Crystal record: Sn4AsBr5 (C2/m)

This crystal was derived from Pb4AsI5 (C2/m) by replacing Pb by Sn, then replacing I by Br.

Structure relaxed by HSE06 in our DFT code. Also run on that structure: G0W0@HSE06 (VASP). Relaxed separately: r2SCAN (our DFT code).

Computing times, on virtual CPUs of a shared Intel Xeon server
Method | k-points | One run
HSE06 (our DFT code) | 4×2×4 | 3.1 min on 2 CPUs
r2SCAN (our DFT code) | 6×3×6 | 3.4 min on 2 CPUs
r2SCAN+SOC (our DFT code) | 6×3×6 | 6.1 min on 2 CPUs
DSH (VASP) | 3×2×3 | not given
G0W0@HSE06 (VASP) | 2×1×2 | not given
evGW0@PBEsol (VASP) | 2×1×2 | not given
One run is the wall time to compute the 10-atom cell from scratch, at fixed geometry with those k-points, plus any analysis of its bands, orbitals and charges, which differs between methods. One run of DSH (VASP) leaves out the run for its permittivity. Semilocal runs correct the energies, forces and stresses of HSE06 (our DFT code) for a coarse k-mesh, and a single run's time leaves them out.

The G0W0@HSE06 gap is rough, as its basis and k-mesh aren't fully converged. The formation energy's elemental references include the Br2 molecule. The HSE06 k-mesh is coarse, which can put its gap about 0.05 eV off.

Property | HSE06 | G0W0@HSE06 | r2SCAN
Band gap (eV) | 0.89 | 1.19 | 0.61
Formation energy (eV/atom) | −0.600 | n/a | −0.664
Volume per atom (Å³) | 35.19 | n/a | 34.20
Harmonic-mean electron mass (m_e) | n/a | n/a | 0.203
Harmonic-mean hole mass (m_e) | n/a | n/a | 0.14

In HSE06 the gap is direct. The self-consistent evGW0@PBEsol in the program VASP gives a band gap of 1.02 eV. PBEsol in our DFT code disagrees on the band gap, giving 0.25 eV.

At 0 K, HSE06 finds it unstable, with imaginary vibration at the zone centre (down to 41i cm⁻¹), though PBEsol in our DFT code finds no imaginary vibration at the zone centre.

The crystal is monoclinic (C2/m). Its primitive cell in POSCAR format:
Sn4AsBr5
1.0
0 4.3353 0
-2.2219 0 8.3569
9.7618 -2.1676 -0.1879
As Br Sn
1 5 4
Direct
0 0 0
0 0.5 0
0.3405 0.1372 0.681
0.6595 0.8628 0.319
0.3437 0.662 0.6873
0.6563 0.338 0.3127
0.1524 0.0996 0.3048
0.8476 0.9004 0.6952
0.5003 0.7625 0.0007
0.4997 0.2375 0.9993